Magnetic moments of K2MnC2O6 (Fdd2)

The starting structure is that of K2CuC2O6 (Fdd2), with Cu replaced by Mn.

VASP relaxed the atoms and the lattice in PBE+U, with PBE PAW potentials (C, O, K_sv, Mn_pv), a 520 eV cutoff, Gaussian smearing of 0.05 eV, U = 3.9 eV on Mn d and 4×4×4 k-points along the computed cell's own vectors. r2SCAN was run once at that geometry, with no U, from the same starting spins. The spins are collinear and spin–orbit coupling is left out, so no moment has an orbital part. An atom's moment is the part within a sphere round it, so the atoms' moments needn't add up to the cell's. In a test, such moments on V to Ni lay typically 0.2 to 0.4 μB from measured ordered moments. In a test, a search of spin orders like the one below ended with antiparallel spins for three in four known antiferromagnets, and with parallel ones for seven in eight ferromagnets.

Computing times, on virtual CPUs of a shared server
Method | k-points | Work | Runs | Total CPU time
PBE+U (VASP) | 4×4×4 | 1 cell of 22 atoms, relaxed | 4 | 83 min
r2SCAN (VASP) | 4×4×4 | 1 cell of 22 atoms, fixed geometry | 1 | 50 min
A total includes any relaxation, mostly from another method's geometry, and further runs for band edges, spin states, other properties or references, whose cells and meshes can differ.

The PBE+U formation energy is against the pure elements, each relaxed by the same method but with no U on Mn. It includes the fitted corrections of Wang et al. (2021) that the Materials Project uses: −0.687 eV for each O and −1.668 eV for each Mn. In a test on known compounds, such values lay typically 0.05 eV per atom from measured enthalpies, and over 0.18 in one case of ten. It doesn't show whether the crystal is stable against other compounds.

The crystal is orthorhombic (Fdd2). Its 22-atom cell in fractional coordinates:
a, b, c = 6.737, 6.878, 9.521 Å; α, β, γ = 80.02°, 110.72°, 119.33°
C 0.7379 0.1395 0.7331
C 0.8653 0.8605 0.2669
C 0.3484 0.3605 0.2331
C 0.7547 0.6395 0.7669
O 0.9553 0.165 0.7762
O 0.0141 0.835 0.2238
O 0.5403 0.335 0.2762
O 0.9292 0.665 0.7238
O 0.6371 0.1839 0.5961
O 0.8571 0.8161 0.4039
O 0.2032 0.3161 0.0961
O 0.7911 0.6839 0.9039
O 0.621 0.0633 0.8307
O 0.727 0.9367 0.1693
O 0.3077 0.4367 0.3307
O 0.5403 0.5633 0.6693
K 0.2016 0.1026 0.6352
K 0.4638 0.8974 0.3648
K 0.849 0.3974 0.1352
K 0.3164 0.6026 0.8648
Mn 0.9206 0 0
Mn 0.6706 0.5 0.5

Spin moments in μB, in the same order of atoms:
PBE+U: 0.00 0.00 0.00 0.00 0.01 0.01 −0.01 −0.01 −0.01 −0.01 0.01 0.01 0.02 0.02 −0.02 −0.02 0.00 0.00 0.00 0.00 4.62 −4.62
r2SCAN: 0.00 0.00 0.00 0.00 0.02 0.02 −0.02 −0.02 −0.02 −0.02 0.02 0.02 0.03 0.03 −0.03 −0.03 0.00 0.00 0.00 0.00 4.54 −4.54

Net spin moment of the 22-atom cell: PBE+U gives 0.00 μB, r2SCAN gives 0.00 μB
Formation energy: PBE+U gives −2.086 eV/atom
Volume: PBE+U gives 16.35 Å³ per atom

In PBE+U the state given has antiparallel spins that cancel, and a gap at the computed k-points. Its spins started with sizes of 5 μB on Mn. The crystal was first relaxed from a start with parallel spins, and one other pattern of signs was then tried at that geometry. That lay 3 meV per atom of Mn below the first state, so it was relaxed in its turn and is the one given. The first had parallel spins, with a net moment of 10.00 μB for this cell. So small a difference leaves the true order open. The relaxation kept the symmetry of the atoms and their starting spins. Any distortions of under 0.02 Å were then averaged out.